Relaxed structures: InAl3As4

In InAl3As4, every In atom was replaced by Ga or Sb. Each began in the structure of InAl3As4, and the atoms and the lattice relaxed within its symmetry.

GaAl3As4 (P-43m), relaxed in PBEsol (VASP):
{"group": "P-43m", "cell": {"a": 5.678}, "sites": [["Al", "3d", 0, 0, 0.5], ["As", "4e", 0.2499, 0.2499, 0.7501], ["Ga", "1b", 0.5, 0.5, 0.5]]}
